Relaxed structures: Ba2HFBr2

In Ba2HFBr2, one Br atom in 8 was replaced by Cl, Se or I. All runs used one cell of 24 atoms, in which the atoms and the lattice relaxed.

Ba2HFBr2 (P-4m2), relaxed in r2SCAN (VASP):
{"group": "P-4m2", "cell": {"a": 4.536, "c": 7.396}, "sites": [["Ba", "2g", 0, 0.5, 0.1912], ["Br", "2g", 0, 0.5, 0.6547], ["F", "1b", 0.5, 0.5, 0], ["H", "1a", 0, 0, 0]]}

Ba2HFBr2 (P-4m2), relaxed in PBEsol (GPAW):
{"group": "P-4m2", "cell": {"a": 4.489, "c": 7.297}, "sites": [["Ba", "2g", 0, 0.5, 0.1927], ["Br", "2g", 0, 0.5, 0.6542], ["F", "1b", 0.5, 0.5, 0], ["H", "1a", 0, 0, 0]]}

Cl substituting for Br in Ba2HFBr2 (P-4m2), 1 in 8, relaxed in r2SCAN (VASP):
24
Lattice="0 9.0401 0 -9.0384 0 0 4.5192 4.5201 7.3756" pbc="T T T"
H -4.519 4.525 0.005
F -6.768 6.78 0
F -2.27 6.78 0
H -4.519 9.035 0.005
Ba -4.519 2.26 1.403
Ba 0 2.26 1.435
Ba -4.519 6.78 1.424
Ba 0 6.78 1.402
Br -6.788 4.512 2.554
Br -2.25 4.512 2.554
Br -6.788 9.048 2.554
Br -2.25 9.048 2.554
Br -4.519 6.78 4.824
Br 0 6.78 4.82
Br -4.519 11.3 4.821
Cl 0 11.3 4.88
Ba -2.241 4.504 5.949
Ba 2.241 4.504 5.949
Ba -2.241 9.056 5.949
Ba 2.241 9.056 5.949
H -4.519 4.518 7.368
F -2.258 6.78 7.368
F 2.258 6.78 7.368
H -4.519 9.043 7.368

Cl substituting for Br in Ba2HFBr2 (P-4m2), 1 in 8, relaxed in PBEsol (GPAW):
24
Lattice="0 8.9497 0 -8.9468 0 0 4.4734 4.4748 7.2788" pbc="T T T"
H -4.473 4.478 0.006
H -4.473 8.946 0.006
Ba -4.473 2.237 1.396
Ba 0 2.237 1.433
Ba -4.473 6.712 1.417
Ba 0 6.712 1.394
Br -6.717 4.47 2.522
Br -2.23 4.47 2.522
Br -6.717 8.955 2.522
Br -2.23 8.955 2.522
Br -4.473 6.712 4.759
Br 0 6.712 4.753
Br -4.473 11.187 4.755
Cl 0 11.187 4.806
Ba -2.218 4.46 5.861
Ba 2.218 4.46 5.861
Ba -2.218 8.965 5.861
Ba 2.218 8.965 5.861
H -4.473 4.474 7.272
F -2.237 6.712 7.272
F 2.237 6.712 7.272
H -4.473 8.95 7.272
F -2.226 11.187 7.278
F 2.226 11.187 7.278

Se substituting for Br in Ba2HFBr2 (P-4m2), 1 in 8, spin-polarized, relaxed in r2SCAN (VASP):
24
Lattice="0 9.0523 0 -9.0873 0 0 4.5437 4.5261 7.4243" pbc="T T T"
F -6.823 6.789 0.039
F -2.265 6.789 0.039
Ba -4.544 2.263 1.391
Ba 0 2.263 1.363
Ba 0 6.789 1.426
Ba -4.544 6.789 1.474
Br -6.819 4.498 2.559
Br -2.268 4.498 2.559
Br -6.819 9.08 2.559
Br -2.268 9.08 2.559
Br -4.544 11.315 4.842
Br -4.544 6.789 4.861
Br 0 6.789 4.87
Se 0 11.315 5.015
Ba -2.278 4.509 5.981
Ba 2.278 4.509 5.981
Ba -2.278 9.07 5.981
Ba 2.278 9.07 5.981
F -2.261 6.789 7.411
F 2.261 6.789 7.411
H -4.544 9.055 7.422
H 0 9.118 7.398
H 0 13.512 7.398
H -4.544 13.575 7.422

Se substituting for Br in Ba2HFBr2 (P-4m2), 1 in 8, spin-polarized, relaxed in PBEsol (GPAW):
24
Lattice="0 8.9607 0 -9.0136 0 0 4.5068 4.4803 7.2758" pbc="T T T"
H 0 4.483 0.011
F -6.792 6.721 0.048
F -2.222 6.721 0.048
H 0 8.958 0.011
Ba -4.507 2.24 1.363
Ba 0 2.24 1.408
Ba -4.507 6.721 1.436
Ba 0 6.721 1.43
Br -6.742 4.458 2.497
Br -2.272 4.458 2.497
Br -6.742 8.983 2.497
Br -2.272 8.983 2.497
Br -4.507 11.201 4.734
Br -4.507 6.721 4.753
Br 0 6.721 4.792
Se 0 11.201 4.911
Ba -2.268 4.455 5.847
Ba 2.268 4.455 5.847
Ba -2.268 8.986 5.847
Ba 2.268 8.986 5.847
H 0 9.029 7.226
H 0 13.373 7.226
F -2.25 6.721 7.268
F 2.25 6.721 7.268

I substituting for Br in Ba2HFBr2 (P-4m2), 1 in 8, relaxed in r2SCAN (VASP):
24
Lattice="0 9.1193 0 -9.1229 0 0 4.5614 4.5596 7.4593" pbc="T T T"
F -6.84 2.28 0.009
F -2.282 2.28 0.009
H 0 4.559 0.01
F -6.863 6.839 0.005
F -2.26 6.839 0.005
H 0 9.12 0.01
Ba -4.561 2.28 1.438
Ba 0 2.28 1.36
Ba -4.561 6.839 1.4
Ba 0 6.839 1.441
Br -6.825 4.573 2.558
Br -2.298 4.573 2.558
Br -6.825 9.106 2.558
Br -2.298 9.106 2.558
I 0 11.399 4.826
Br -4.561 6.839 4.898
Br 0 6.839 4.894
Br -4.561 11.399 4.893
Ba -2.309 4.583 6.064
Ba 2.309 4.583 6.064
Ba -2.309 9.096 6.064
Ba 2.309 9.096 6.064
H 0 4.569 7.454
H 0 9.11 7.454

I substituting for Br in Ba2HFBr2 (P-4m2), 1 in 8, relaxed in PBEsol (GPAW):
24
Lattice="0 9.0246 0 -9.0296 0 0 4.5148 4.5123 7.3514" pbc="T T T"
F -6.766 2.256 0.008
F -2.263 2.256 0.008
H 0 4.514 0.009
F -6.792 6.768 0.005
F -2.238 6.768 0.005
H 0 9.022 0.009
Ba 0 2.256 1.347
Ba -4.515 2.256 1.429
Ba -4.515 6.768 1.393
Ba 0 6.768 1.432
Br -6.759 4.522 2.53
Br -2.27 4.522 2.53
Br -6.759 9.015 2.53
Br -2.27 9.015 2.53
Br -4.515 6.768 4.82
Br 0 6.768 4.82
Br -4.515 11.281 4.818
I 0 11.281 4.757
Ba -2.285 4.534 5.962
Ba 2.285 4.534 5.962
Ba -2.285 9.003 5.962
Ba 2.285 9.003 5.962
H 0 4.519 7.344
H 0 9.018 7.344
